Y3LuAg2O4 (Amm2)

This crystal was derived from Y2AuO2 (I4/mmm) by replacing Au by Ag, then replacing 25% of the Y by Lu in an ordered pattern.

How was it computed?
Our DFT code relaxed the cell in r2SCAN, with our DFT code's soft PAW datasets, plane waves to 500 eV, Gaussian smearing of 0.1 eV. A copy was also relaxed with PBEsol (our DFT code) and the machine-learned potential MACE-MPA-0.

Computing times, on virtual CPUs of a shared AMD EPYC server
Method | k-points | One run
r2SCAN (our DFT code) | 7×6×7 | 2 min on 1 CPU
PBEsol (our DFT code) | 7×6×7 | 68 s on 1 CPU
r2SCAN (our DFT code, second run) | 7×6×7 | 75 s on 1 CPU
r2SCAN-L (VASP) | 7×6×7 | not given
MACE-MPA-0 | n/a | under 1 s on 1 CPU
One run is the wall time to compute the 10-atom cell from scratch, at fixed geometry with those k-points, plus any analysis of its bands, orbitals and charges, which differs between methods.

The density of states is a broadened average over interpolated bands, and can be 20% or more from the value at the Fermi level itself.

Where are the atoms?
The crystal is orthorhombic, Amm2 (No. 38), with a = 5.493 Å, b = 5.494 Å, c = 11.844 Å. Its sites are O 8f (0.252, 0.252, 0.2513); Lu 2b (1/2, 0, 0.8384); Y 2a (0, 0, 0.3420), 2a (0, 0, 0.6597), 2b (1/2, 0, 0.1581); Ag 2a (0, 0, 0.9985), 2b (1/2, 0, 0.4982).

What does the calculation predict?
Formation energy (eV/atom): r2SCAN gives −2.649, PBEsol gives −2.482, MACE-MPA-0 gives −2.507
Volume per atom (Å³): r2SCAN gives 17.87, PBEsol gives 17.40, MACE-MPA-0 gives 18.40
Bulk modulus (GPa): PBEsol gives 86, MACE-MPA-0 gives 71
Density of states within 0.4 eV of E_F (states/eV per atom): r2SCAN gives 0.18, PBEsol gives 0.20
Shear modulus (GPa): PBEsol gives 37, MACE-MPA-0 gives 30
Debye temperature from elasticity (K): PBEsol gives 297, MACE-MPA-0 gives 272

It has no band gap in r2SCAN.

What is known of its stability?
At 0 K, r2SCAN finds no imaginary vibration at the zone centre.